Relaxed structures: MgGeN2

In MgGeN2, every Ge atom was replaced by Si or Sn. Each began in the structure of MgGeN2, and the atoms and the lattice relaxed within its symmetry.

MgGeN2 (P-6m2), unstable to distortion according to a learned potential, relaxed in PBE (VASP):
{"group": "P-6m2", "cell": {"a": 3.539, "c": 4.181}, "sites": [["Ge", "1f", "2/3", "1/3", 0.5], ["Mg", "1a", 0, 0, 0], ["N", "1b", 0, 0, 0.5], ["N", "1e", "2/3", "1/3", 0]]}

MgSiN2 (P-6m2), unstable to distortion according to a learned potential, relaxed in PBE (VASP):
{"group": "P-6m2", "cell": {"a": 3.408, "c": 3.988}, "sites": [["Mg", "1a", 0, 0, 0], ["N", "1b", 0, 0, 0.5], ["N", "1e", "2/3", "1/3", 0], ["Si", "1f", "2/3", "1/3", 0.5]]}

MgSnN2 (P-6m2), relaxed in PBE (VASP):
{"group": "P-6m2", "cell": {"a": 3.737, "c": 4.4}, "sites": [["Mg", "1a", 0, 0, 0], ["N", "1b", 0, 0, 0.5], ["N", "1e", "2/3", "1/3", 0], ["Sn", "1f", "2/3", "1/3", 0.5]]}

MgSiN2 (P-6m2), held on the lattice of MgGeN2, relaxed in PBE (VASP):
{"group": "P-6m2", "cell": {"a": 3.539, "c": 4.181}, "sites": [["Mg", "1a", 0, 0, 0], ["N", "1b", 0, 0, 0.5], ["N", "1e", "2/3", "1/3", 0], ["Si", "1f", "2/3", "1/3", 0.5]]}
